Computed properties of TiMoReTe6 (Cm)

TiMoReTe6 was derived from TiMoReS6 (Cm; itself made from MoS2 by substitution) by replacing S by Te.

The geometry is from r2SCAN+rVV10 (VASP, 450 eV cutoff) under symmetry constraints. Values from rev-vdW-DF2 (Quantum ESPRESSO) follow a separate relaxation.

Computing times, on virtual CPUs of a shared Intel Xeon server
Method | k-points | One run
r2SCAN+rVV10 (VASP) | 10×5×10 | not given
rev-vdW-DF2 (Quantum ESPRESSO) | 10×5×10 | 10 min on 16 CPUs
One run is the wall time to compute the 9-atom cell from scratch, at fixed geometry with those k-points, plus any analysis of its bands, orbitals and charges, which differs between methods.

The density of states is a broadened average over interpolated bands, and can be 20% or more from the value at the Fermi level itself.

Property | r2SCAN+rVV10 | rev-vdW-DF2
Formation energy (eV/atom) | −0.335 | −0.244
Volume per atom (Å³) | 26.15 | 25.79
Density of states at E_F (states/eV per atom) | 0.27 | 0.33

It has no band gap in r2SCAN+rVV10, and the states at the Fermi level are mainly Ti d and Mo d.

The crystal is monoclinic (Cm). Its primitive cell in POSCAR format:
TiMoReTe6
1.0
0 3.5905 0
2.9781 0 -7.5401
-8.7425 -1.7952 0.1264
Te Ti Mo Re
6 1 1 1
Direct
0.609 0.9674 0.2181
0.498 0.2471 0.9959
0.2758 0.3016 0.5516
0.1657 0.5848 0.3313
0.9481 0.6398 0.8962
0.8355 0.9266 0.671
0.3359 0.6726 0.6717
0.6625 0.3274 0.325
0.0016 0.0028 0.0032